Relaxed structures: Sr2ZrBiO6

In Sr2ZrBiO6, every Sr atom was replaced by Ca or Ba. Each began in the structure of Sr2ZrBiO6, and the atoms and the lattice relaxed within its symmetry.

Sr2ZrBiO6 (P21/c), unstable to distortion according to a learned potential, relaxed in PBEsol (VASP):
{"group": "P2_1/c", "cell": {"a": 5.847, "b": 5.982, "c": 10.171, "beta": 125.02}, "sites": [["Bi", "2a", 0, 0, 0], ["O", "4e", 0.1647, 0.5333, 0.7591], ["O", "4e", 0.2617, 0.1977, 0.5482], ["O", "4e", 0.3568, 0.7148, 0.5521], ["Sr", "4e", 0.2612, 0.5456, 0.2495], ["Zr", "2d", 0.5, 0, 0.5]]}

Ca2ZrBiO6 (P21/c), unstable to distortion according to a learned potential, relaxed in r2SCAN (VASP):
{"group": "P2_1/c", "cell": {"a": 5.67, "b": 5.911, "c": 9.951, "beta": 124.69}, "sites": [["Bi", "2a", 0, 0, 0], ["Ca", "4e", 0.2317, 0.5572, 0.2481], ["O", "4e", 0.14, 0.6879, 0.9391], ["O", "4e", 0.2493, 0.2051, 0.9324], ["O", "4e", 0.3806, 0.5544, 0.7591], ["Zr", "2d", 0.5, 0, 0.5]]}

Ca2ZrBiO6 (P21/c), held on the lattice of Sr2ZrBiO6, relaxed in PBEsol (VASP):
{"group": "P2_1/c", "cell": {"a": 5.847, "b": 5.982, "c": 10.171, "beta": 125.02}, "sites": [["Bi", "2a", 0, 0, 0], ["Ca", "4e", 0.2616, 0.5498, 0.247], ["O", "4e", 0.1428, 0.5541, 0.7604], ["O", "4e", 0.2654, 0.1889, 0.5588], ["O", "4e", 0.3805, 0.709, 0.5672], ["Zr", "2d", 0.5, 0, 0.5]]}

Ca2ZrBiO6 (P21/c), held on the lattice of Sr2ZrBiO6, relaxed in r2SCAN (VASP):
{"group": "P2_1/c", "cell": {"a": 5.879, "b": 6.0, "c": 10.222, "beta": 125.04}, "sites": [["Bi", "2a", 0, 0, 0], ["Ca", "4e", 0.2625, 0.5504, 0.2477], ["O", "4e", 0.1444, 0.5523, 0.76], ["O", "4e", 0.2661, 0.1906, 0.5585], ["O", "4e", 0.3776, 0.7091, 0.5655], ["Zr", "2d", 0.5, 0, 0.5]]}
